Relaxed structures: Cd4S3Se

A uniaxial stress strained Cd4S3Se along [010]. Positive strain is tensile. Indices refer to the conventional cell of the ordered crystal (Amm2). On the cubic axes of the simpler crystal in which S and Se aren't told apart, [010] is of the type <110>. The atoms and the rest of the lattice relaxed, so that the only stress is the imposed one.

Cd4S3Se (Amm2), -1.5% uniaxial strain along [010], relaxed in PBE (VASP):
{"group": "Amm2", "cell": {"a": 4.24, "b": 8.357, "c": 12.129}, "sites": [["Cd", "2a", 0, 0, 0.5061], ["Cd", "2a", 0, 0, 0.9985], ["Cd", "4e", 0.5, 0.2434, 0.7463], ["S", "2b", 0.5, 0, 0.876], ["S", "4d", 0, 0.2482, 0.1258], ["Se", "2b", 0.5, 0, 0.3753]]}

Cd4S3Se (Amm2), +1.5% uniaxial strain along [010], relaxed in PBE (VASP):
{"group": "Amm2", "cell": {"a": 4.244, "b": 8.611, "c": 11.866}, "sites": [["Cd", "2a", 0, 0, 0.0006], ["Cd", "2a", 0, 0, 0.5071], ["Cd", "4e", 0.5, 0.2429, 0.7477], ["S", "2b", 0.5, 0, 0.8752], ["S", "4d", 0, 0.249, 0.1243], ["Se", "2b", 0.5, 0, 0.3731]]}

Cd4S3Se (Amm2), +3% uniaxial strain along [010], relaxed in PBE (VASP):
{"group": "Amm2", "cell": {"a": 4.248, "b": 8.739, "c": 11.727}, "sites": [["Cd", "2a", 0, 0, 0.0016], ["Cd", "2a", 0, 0, 0.5075], ["Cd", "4e", 0.5, 0.2427, 0.7484], ["S", "2b", 0.5, 0, 0.8748], ["S", "4d", 0, 0.2493, 0.1236], ["Se", "2b", 0.5, 0, 0.3721]]}

Cd4S3Se (Amm2), +3% uniaxial strain along [010], other dimensions held, relaxed in PBE (VASP):
{"group": "Amm2", "cell": {"a": 4.243, "b": 8.739, "c": 11.997}, "sites": [["Cd", "2a", 0, 0, 0.0011], ["Cd", "2a", 0, 0, 0.5076], ["Cd", "4e", 0.5, 0.2432, 0.7484], ["S", "2b", 0.5, 0, 0.8744], ["S", "4d", 0, 0.2493, 0.1237], ["Se", "2b", 0.5, 0, 0.3726]]}
